Relaxed structures: KNbO3

A uniaxial stress strained KNbO3 along [110]. Positive strain is tensile. The atoms and the rest of the lattice relaxed, so that the only stress is the imposed one.

KNbO3 (P4mm), relaxed in WC (SIESTA):
{"group": "P4mm", "cell": {"a": 3.985, "c": 4.046}, "sites": [["K", "1b", 0.5, 0.5, 0.4962], ["Nb", "1a", 0, 0, 0.0092], ["O", "1a", 0, 0, 0.4761], ["O", "2c", 0, 0.5, 0.9766]]}

KNbO3 (P4mm), -0.75% uniaxial strain along [110], relaxed in r2SCAN (our DFT code):
{"group": "Cmm2", "cell": {"a": 5.58, "b": 5.635, "c": 4.12}, "sites": [["K", "2b", 0, 0.5, 0.4982], ["Nb", "2a", 0, 0, 0.9807], ["O", "2a", 0, 0, 0.5333], ["O", "4c", 0.25, 0.25, 0.0265]]}

KNbO3 (P4mm), -0.75% uniaxial strain along [110], relaxed in PBEsol (our DFT code):
{"group": "Cmm2", "cell": {"a": 5.572, "b": 5.628, "c": 4.076}, "sites": [["K", "2b", 0, 0.5, 0.4999], ["Nb", "2a", 0, 0, 0.9846], ["O", "2a", 0, 0, 0.5289], ["O", "4c", 0.25, 0.25, 0.0259]]}

KNbO3 (P4mm), -0.75% uniaxial strain along [110], relaxed in r2SCAN+D3(BJ)-ATM (our DFT code):
{"group": "Cmm2", "cell": {"a": 5.573, "b": 5.629, "c": 4.095}, "sites": [["K", "2b", 0, 0.5, 0.4994], ["Nb", "2a", 0, 0, 0.9823], ["O", "2a", 0, 0, 0.5311], ["O", "4c", 0.25, 0.25, 0.0262]]}

KNbO3 (P4mm), -0.75% uniaxial strain along [110], relaxed in WC (SIESTA):
{"group": "Cmm2", "cell": {"a": 5.592, "b": 5.651, "c": 4.054}, "sites": [["K", "2b", 0, 0.5, 0.5032], ["Nb", "2a", 0, 0, 0.9897], ["O", "2a", 0, 0, 0.5244], ["O", "4c", 0.25, 0.25, 0.0239]]}

KNbO3 (P4mm), -1.5% uniaxial strain along [110], relaxed in r2SCAN (our DFT code):
{"group": "Cmm2", "cell": {"a": 5.538, "b": 5.647, "c": 4.136}, "sites": [["K", "2b", 0, 0.5, 0.4976], ["Nb", "2a", 0, 0, 0.9791], ["O", "2a", 0, 0, 0.5342], ["O", "4c", 0.25, 0.25, 0.0271]]}

KNbO3 (P4mm), -1.5% uniaxial strain along [110], relaxed in PBEsol (our DFT code):
{"group": "Cmm2", "cell": {"a": 5.529, "b": 5.645, "c": 4.081}, "sites": [["K", "2b", 0, 0.5, 0.5], ["Nb", "2a", 0, 0, 0.984], ["O", "2a", 0, 0, 0.5288], ["O", "4c", 0.25, 0.25, 0.0262]]}

KNbO3 (P4mm), -1.5% uniaxial strain along [110], relaxed in r2SCAN+D3(BJ)-ATM (our DFT code):
{"group": "Cmm2", "cell": {"a": 5.531, "b": 5.642, "c": 4.107}, "sites": [["K", "2b", 0, 0.5, 0.4986], ["Nb", "2a", 0, 0, 0.9811], ["O", "2a", 0, 0, 0.5318], ["O", "4c", 0.25, 0.25, 0.0269]]}

KNbO3 (P4mm), -1.5% uniaxial strain along [110], relaxed in WC (SIESTA):
{"group": "Cmm2", "cell": {"a": 5.55, "b": 5.667, "c": 4.061}, "sites": [["K", "2b", 0, 0.5, 0.5024], ["Nb", "2a", 0, 0, 0.9887], ["O", "2a", 0, 0, 0.5249], ["O", "4c", 0.25, 0.25, 0.0246]]}

KNbO3 (P4mm), -2.25% uniaxial strain along [110], relaxed in r2SCAN (our DFT code):
{"group": "Cmm2", "cell": {"a": 5.495, "b": 5.66, "c": 4.151}, "sites": [["K", "2b", 0, 0.5, 0.4961], ["Nb", "2a", 0, 0, 0.9779], ["O", "2a", 0, 0, 0.5352], ["O", "4c", 0.25, 0.25, 0.028]]}

KNbO3 (P4mm), -2.25% uniaxial strain along [110], relaxed in PBEsol (our DFT code):
{"group": "Cmm2", "cell": {"a": 5.487, "b": 5.657, "c": 4.102}, "sites": [["K", "2b", 0, 0.5, 0.4985], ["Nb", "2a", 0, 0, 0.9817], ["O", "2a", 0, 0, 0.5304], ["O", "4c", 0.25, 0.25, 0.0273]]}

KNbO3 (P4mm), -2.25% uniaxial strain along [110], relaxed in r2SCAN+D3(BJ)-ATM (our DFT code):
{"group": "Cmm2", "cell": {"a": 5.489, "b": 5.655, "c": 4.121}, "sites": [["K", "2b", 0, 0.5, 0.4975], ["Nb", "2a", 0, 0, 0.9797], ["O", "2a", 0, 0, 0.5327], ["O", "4c", 0.25, 0.25, 0.0277]]}

KNbO3 (P4mm), -2.25% uniaxial strain along [110], relaxed in WC (SIESTA):
{"group": "Cmm2", "cell": {"a": 5.508, "b": 5.683, "c": 4.071}, "sites": [["K", "2b", 0, 0.5, 0.5017], ["Nb", "2a", 0, 0, 0.9873], ["O", "2a", 0, 0, 0.5255], ["O", "4c", 0.25, 0.25, 0.0253]]}

KNbO3 (P4mm), -2.25% uniaxial strain along [110], other dimensions held, relaxed in r2SCAN (our DFT code):
{"group": "Cmm2", "cell": {"a": 5.495, "b": 5.622, "c": 4.108}, "sites": [["K", "2b", 0, 0.5, 0.4982], ["Nb", "2a", 0, 0, 0.9802], ["O", "2a", 0, 0, 0.5311], ["O", "4c", 0.25, 0.25, 0.0278]]}

KNbO3 (P4mm), -2.25% uniaxial strain along [110], other dimensions held, relaxed in PBEsol (our DFT code):
{"group": "Cmm2", "cell": {"a": 5.487, "b": 5.614, "c": 4.067}, "sites": [["K", "2b", 0, 0.5, 0.4998], ["Nb", "2a", 0, 0, 0.9838], ["O", "2a", 0, 0, 0.5271], ["O", "4c", 0.25, 0.25, 0.0272]]}

KNbO3 (P4mm), -2.25% uniaxial strain along [110], other dimensions held, relaxed in r2SCAN+D3(BJ)-ATM (our DFT code):
{"group": "Cmm2", "cell": {"a": 5.489, "b": 5.615, "c": 4.083}, "sites": [["K", "2b", 0, 0.5, 0.4996], ["Nb", "2a", 0, 0, 0.9819], ["O", "2a", 0, 0, 0.529], ["O", "4c", 0.25, 0.25, 0.0274]]}

KNbO3 (P4mm), -2.25% uniaxial strain along [110], other dimensions held, relaxed in WC (SIESTA):
{"group": "Cmm2", "cell": {"a": 5.508, "b": 5.635, "c": 4.047}, "sites": [["K", "2b", 0, 0.5, 0.503], ["Nb", "2a", 0, 0, 0.9886], ["O", "2a", 0, 0, 0.5231], ["O", "4c", 0.25, 0.25, 0.0252]]}
